Orthorhombic BaSrBi2Cu2S6 from first principles

This crystal was built from BaYCuTe3 (Cmcm) by replacing Y by Bi, then replacing Te by S, then replacing 50% of the Ba by Sr in an ordered pattern.

The geometry is from r2SCAN (VASP, 520 eV cutoff) under symmetry constraints. Single-point runs followed with the hybrid HSE06 (VASP). Values from PBEsol (GPAW) follow a separate relaxation.

Computing times, on virtual CPUs of a shared AMD EPYC server
Method | k-points | One run
r2SCAN (VASP) | 6×6×2 | not given
PBEsol (GPAW) | 6×6×2 | 2.6 min on 6 CPUs
MS2 (VASP) | 6×6×2 | not given
HSE06 (VASP) | 3×3×1 | not given
One run is the wall time to compute the 12-atom cell from scratch, at fixed geometry with those k-points, plus any analysis of its bands, orbitals and charges, which differs between methods.

Spin-orbit coupling is left out of the properties listed below, though the crystal holds Bi. The formation energy's elemental references include the S8 molecule. Optical values are for the mean permittivity over polarisations, from direct transitions, broadened by 0.1 eV or more, and lack excitons, local fields and phonons. They have a k-mesh of their own (10×10×4), which can leave them a few per cent off. For HSE06 they come from the transitions of r2SCAN, all moved by the difference between the direct gaps, which can jump by a few tenths of an eV where that gap changes its k-point or its bands. The onset of absorption is not the band gap. In tests on known crystals, it was typically 23% too low in PBEsol and 8% too low in r2SCAN, but 9% too high with the hybrid HSE06. A review of the runs doubts the band gap from HSE06 (VASP), as the k-points may have missed a band edge, or a crossing of bands.

Band gap (eV): r2SCAN gives 1.80, HSE06 gives 2.53, PBEsol gives 1.58
Formation energy (eV/atom): r2SCAN gives −1.075, PBEsol gives −0.965
Volume per atom (Å³): r2SCAN gives 23.42, PBEsol gives 22.63
Onset of strong absorption (10 per μm), in eV: r2SCAN gives 2.33, HSE06 gives 3.00, PBEsol gives 1.99

In r2SCAN the gap is nearly direct; the valence edge is mainly Cu d and S p. The hybrid DD-RSH-CAM in the program VASP has no result, as it needs a permittivity, and no sound one was reached.

At 0 K, the machine-learned potential PET-OMat-S finds almost no stiffness against one strain.

data_BaSrBi2Cu2S6
_symmetry_space_group_name_H-M 'Amm2'
_symmetry_Int_Tables_number 38
_cell_length_a 10.49
_cell_length_b 4.041
_cell_length_c 13.26
_cell_angle_alpha 90
_cell_angle_beta 90
_cell_angle_gamma 90
loop_
_atom_site_label
_atom_site_fract_x
_atom_site_fract_y
_atom_site_fract_z
Cu1 0.5 0 0.5322
Cu2 0 0 0.4677
Bi1 0.2535 0 0.0008
S1 0.5 0 0.9235
S2 0 0 0.0661
S3 0.1851 0 0.364
S4 0.3233 0 0.6411
Sr1 0.5 0 0.2528
Ba1 0 0 0.7461